Relaxed structures: In3Ga2AlP6

A uniaxial stress strained In3Ga2AlP6 along [100]. Positive strain is tensile. Indices refer to the conventional cell of the ordered crystal (Cm). The atoms and the rest of the lattice relaxed, so that the only stress is the imposed one.

In3Ga2AlP6 (Cm), -1% uniaxial strain along [100], relaxed in r2SCAN (VASP):
{"group": "Cm", "cell": {"a": 13.229, "b": 4.021, "c": 11.381, "beta": 115.17}, "sites": [["Al", "2a", 0.0003, 0, 0.9996], ["Ga", "2a", 0.1669, 0.5, 0.3336], ["Ga", "2a", 0.3334, 0, 0.6665], ["In", "2a", 0.1662, 0.5, 0.8333], ["In", "2a", 0.3327, 0, 0.1665], ["In", "2a", 0.4995, 0.5, 0.4998], ["P", "2a", 0.0071, 0.5, 0.3732], ["P", "2a", 0.1596, 0, 0.2101], ["P", "2a", 0.1737, 0, 0.7067], ["P", "2a", 0.3265, 0.5, 0.5436], ["P", "2a", 0.341, 0.5, 0.0399], ["P", "2a", 0.493, 0, 0.8772]]}

In3Ga2AlP6 (Cm), -1% uniaxial strain along [100], relaxed in PBEsol (VASP):
{"group": "Cm", "cell": {"a": 13.183, "b": 4.01, "c": 11.344, "beta": 115.14}, "sites": [["Al", "2a", 0.0008, 0, 0.9996], ["Ga", "2a", 0.1673, 0.5, 0.3338], ["Ga", "2a", 0.3334, 0, 0.6662], ["In", "2a", 0.1661, 0.5, 0.8333], ["In", "2a", 0.3326, 0, 0.1666], ["In", "2a", 0.4994, 0.5, 0.4998], ["P", "2a", 0.0071, 0.5, 0.3733], ["P", "2a", 0.1599, 0, 0.2108], ["P", "2a", 0.1737, 0, 0.7066], ["P", "2a", 0.3265, 0.5, 0.5436], ["P", "2a", 0.3406, 0.5, 0.04], ["P", "2a", 0.4927, 0, 0.8766]]}

In3Ga2AlP6 (Cm), +1% uniaxial strain along [100], relaxed in r2SCAN (VASP):
{"group": "Cm", "cell": {"a": 13.497, "b": 4.011, "c": 11.344, "beta": 115.56}, "sites": [["Al", "2a", 0.4995, 0.5, 0.9998], ["Ga", "2a", 0.1663, 0.5, 0.3337], ["Ga", "2a", 0.3326, 0, 0.6667], ["In", "2a", 0.1657, 0.5, 0.834], ["In", "2a", 0.3323, 0, 0.1672], ["In", "2a", 0.499, 0.5, 0.5005], ["P", "2a", 0.0079, 0.5, 0.373], ["P", "2a", 0.1602, 0, 0.2095], ["P", "2a", 0.1745, 0, 0.7064], ["P", "2a", 0.327, 0.5, 0.543], ["P", "2a", 0.3416, 0.5, 0.0396], ["P", "2a", 0.4936, 0, 0.8767]]}

In3Ga2AlP6 (Cm), +1% uniaxial strain along [100], relaxed in PBEsol (VASP):
{"group": "Cm", "cell": {"a": 13.449, "b": 4.0, "c": 11.304, "beta": 115.54}, "sites": [["Al", "2a", 0.4998, 0.5, 0.9998], ["Ga", "2a", 0.1665, 0.5, 0.3338], ["Ga", "2a", 0.3327, 0, 0.6664], ["In", "2a", 0.1655, 0.5, 0.8339], ["In", "2a", 0.3321, 0, 0.1673], ["In", "2a", 0.4988, 0.5, 0.5006], ["P", "2a", 0.0079, 0.5, 0.3731], ["P", "2a", 0.1605, 0, 0.2101], ["P", "2a", 0.1745, 0, 0.7064], ["P", "2a", 0.327, 0.5, 0.543], ["P", "2a", 0.3413, 0.5, 0.0397], ["P", "2a", 0.4934, 0, 0.876]]}

In3Ga2AlP6 (Cm), +2% uniaxial strain along [100], relaxed in r2SCAN (VASP):
{"group": "Cm", "cell": {"a": 13.63, "b": 4.007, "c": 11.326, "beta": 115.75}, "sites": [["Al", "2a", 0.4992, 0.5, 0.9999], ["Ga", "2a", 0.1659, 0.5, 0.3337], ["Ga", "2a", 0.3323, 0, 0.6668], ["In", "2a", 0.1655, 0.5, 0.8343], ["In", "2a", 0.3321, 0, 0.1675], ["In", "2a", 0.4988, 0.5, 0.5008], ["P", "2a", 0.0081, 0.5, 0.3729], ["P", "2a", 0.1605, 0, 0.2092], ["P", "2a", 0.1748, 0, 0.7063], ["P", "2a", 0.3272, 0.5, 0.5427], ["P", "2a", 0.3419, 0.5, 0.0394], ["P", "2a", 0.4939, 0, 0.8764]]}

In3Ga2AlP6 (Cm), +2% uniaxial strain along [100], relaxed in PBEsol (VASP):
{"group": "Cm", "cell": {"a": 13.582, "b": 3.995, "c": 11.283, "beta": 115.72}, "sites": [["Al", "2a", 0.4994, 0.5, 0.9999], ["Ga", "2a", 0.1662, 0.5, 0.3339], ["Ga", "2a", 0.3324, 0, 0.6665], ["In", "2a", 0.1653, 0.5, 0.8342], ["In", "2a", 0.332, 0, 0.1677], ["In", "2a", 0.4986, 0.5, 0.5009], ["P", "2a", 0.0082, 0.5, 0.3729], ["P", "2a", 0.1608, 0, 0.2098], ["P", "2a", 0.1748, 0, 0.7062], ["P", "2a", 0.3272, 0.5, 0.5427], ["P", "2a", 0.3415, 0.5, 0.0395], ["P", "2a", 0.4937, 0, 0.8758]]}

In3Ga2AlP6 (Cm), +2% uniaxial strain along [100], other dimensions held, relaxed in r2SCAN (VASP):
{"group": "Cm", "cell": {"a": 13.63, "b": 4.015, "c": 11.406, "beta": 115.82}, "sites": [["Al", "2a", 0.4992, 0.5, 0.9999], ["Ga", "2a", 0.1659, 0.5, 0.3338], ["Ga", "2a", 0.3323, 0, 0.6669], ["In", "2a", 0.1656, 0.5, 0.8341], ["In", "2a", 0.3322, 0, 0.1673], ["In", "2a", 0.4989, 0.5, 0.5006], ["P", "2a", 0.008, 0.5, 0.3729], ["P", "2a", 0.1605, 0, 0.2093], ["P", "2a", 0.1746, 0, 0.7063], ["P", "2a", 0.3272, 0.5, 0.5429], ["P", "2a", 0.3418, 0.5, 0.0394], ["P", "2a", 0.4939, 0, 0.8766]]}

In3Ga2AlP6 (Cm), +2% uniaxial strain along [100], other dimensions held, relaxed in PBEsol (VASP):
{"group": "Cm", "cell": {"a": 13.582, "b": 4.006, "c": 11.365, "beta": 115.79}, "sites": [["Al", "2a", 0.4994, 0.5, 0.9999], ["Ga", "2a", 0.1662, 0.5, 0.3339], ["Ga", "2a", 0.3324, 0, 0.6665], ["In", "2a", 0.1654, 0.5, 0.834], ["In", "2a", 0.3321, 0, 0.1675], ["In", "2a", 0.4987, 0.5, 0.5007], ["P", "2a", 0.008, 0.5, 0.373], ["P", "2a", 0.1608, 0, 0.2099], ["P", "2a", 0.1746, 0, 0.7063], ["P", "2a", 0.3272, 0.5, 0.5429], ["P", "2a", 0.3414, 0.5, 0.0396], ["P", "2a", 0.4937, 0, 0.876]]}
